Relaxed structures: K3NiO2

Biaxial strain was applied to K3NiO2 in the (110) plane. Positive strain is tensile. The atoms and the rest of the lattice relaxed, so that the only stress is the imposed one.

K3NiO2 (P42/mnm), spin-polarized, relaxed in PBEsol (VASP):
{"group": "P4_2/mnm", "cell": {"a": 6.013, "c": 6.906}, "sites": [["K", "2a", 0, 0, 0], ["K", "4d", 0, 0.5, 0.25], ["Ni", "2b", 0, 0, 0.5], ["O", "4f", 0.2052, 0.7948, 0.5]]}

K3NiO2 (P42/mnm), -1% biaxial strain in the (110) plane, spin-polarized, relaxed in PBEsol (VASP):
{"group": "Cmmm", "cell": {"a": 8.419, "b": 8.544, "c": 6.837}, "sites": [["K", "2a", 0, 0, 0], ["K", "2c", 0, 0.5, 0.5], ["K", "8m", 0.25, 0.25, 0.2504], ["Ni", "2b", 0, 0.5, 0], ["Ni", "2d", 0, 0, 0.5], ["O", "4h", 0.2066, 0, 0.5], ["O", "4i", 0, 0.2955, 0]]}

K3NiO2 (P42/mnm), -2% biaxial strain in the (110) plane, spin-polarized, relaxed in PBEsol (VASP):
{"group": "Cmmm", "cell": {"a": 8.334, "b": 8.588, "c": 6.768}, "sites": [["K", "2a", 0, 0, 0], ["K", "2c", 0, 0.5, 0.5], ["K", "8m", 0.25, 0.25, 0.2509], ["Ni", "2b", 0, 0.5, 0], ["Ni", "2d", 0, 0, 0.5], ["O", "4h", 0.2078, 0, 0.5], ["O", "4i", 0, 0.2963, 0]]}

K3NiO2 (P42/mnm), -3% biaxial strain in the (110) plane, spin-polarized, relaxed in PBEsol (VASP):
{"group": "Cmmm", "cell": {"a": 8.249, "b": 8.636, "c": 6.699}, "sites": [["K", "2a", 0, 0, 0], ["K", "2c", 0, 0.5, 0.5], ["K", "8m", 0.25, 0.25, 0.2516], ["Ni", "2b", 0, 0.5, 0], ["Ni", "2d", 0, 0, 0.5], ["O", "4h", 0.2091, 0, 0.5], ["O", "4i", 0, 0.2972, 0]]}

K3NiO2 (P42/mnm), -3% biaxial strain in the (110) plane, other dimensions held, spin-polarized, relaxed in PBEsol (VASP):
{"group": "Cmmm", "cell": {"a": 8.249, "b": 8.504, "c": 6.699}, "sites": [["K", "2a", 0, 0, 0], ["K", "2c", 0, 0.5, 0.5], ["K", "8m", 0.25, 0.25, 0.2511], ["Ni", "2b", 0, 0.5, 0], ["Ni", "2d", 0, 0, 0.5], ["O", "4h", 0.2091, 0, 0.5], ["O", "4i", 0, 0.2949, 0]]}
